Tetragonal Fe3Pt2Ni from first principles

Fe3Pt2Ni was built from Fe3Co2Ni (P4/mmm; itself made from CoFe by substitution) by replacing Co by Pt.

Method
PBEsol: plane-wave DFT (VASP), gave the structure
r2SCAN: meta-GGA DFT (GPAW), at the PBEsol geometry

Computing times, on virtual CPUs of a shared Intel Xeon server
Method | k-points | One run
PBEsol (VASP) | 14×14×5 | not given
r2SCAN (GPAW) | 14×14×5 | 5.3 min on 8 CPUs
One run is the wall time to compute the 6-atom cell from scratch, at fixed geometry with those k-points, plus any analysis of its bands, orbitals and charges, which differs between methods.

A machine-learned potential finds that this structure, once disturbed, distorts and gains at least 78 meV per atom. The density of states is a broadened average over interpolated bands, and can be 20% or more from the value at the Fermi level itself. Bulk Fe3Pt2Ni was computed with parallel spins. At its relaxed geometry under PBEsol, the lower of two antiparallel starts ends about 60 meV per magnetic atom lower, so the moment, gap and stability given are not the ground state's.

Structure
The crystal is tetragonal (P4/mmm). Its primitive cell in POSCAR format:
Fe3Pt2Ni
1.0
3.108 0 0
0 3.108 0
0 0 7.9487
Fe Pt Ni
3 2 1
Direct
0 0 0.8525
0 0 0.1475
0 0 0.5
0.5 0.5 0.3242
0.5 0.5 0.6758
0.5 0.5 0

Properties
Method | Formation energy (eV/atom) | Spin moment per atom (μB) | Volume per atom (Å³) | Density of states at E_F (states/eV per atom)
PBEsol | −0.020 | 1.67 | 12.80 | 1.02
r2SCAN | n/a | 1.81 | n/a | 0.89

It has no band gap in PBEsol, and the states at the Fermi level are mainly Fe d. The machine-learned potential SevenNet-0 has no result, as it relaxes the parent to another structure. The force field EAM has no result, as it relaxes the crystal to another structure.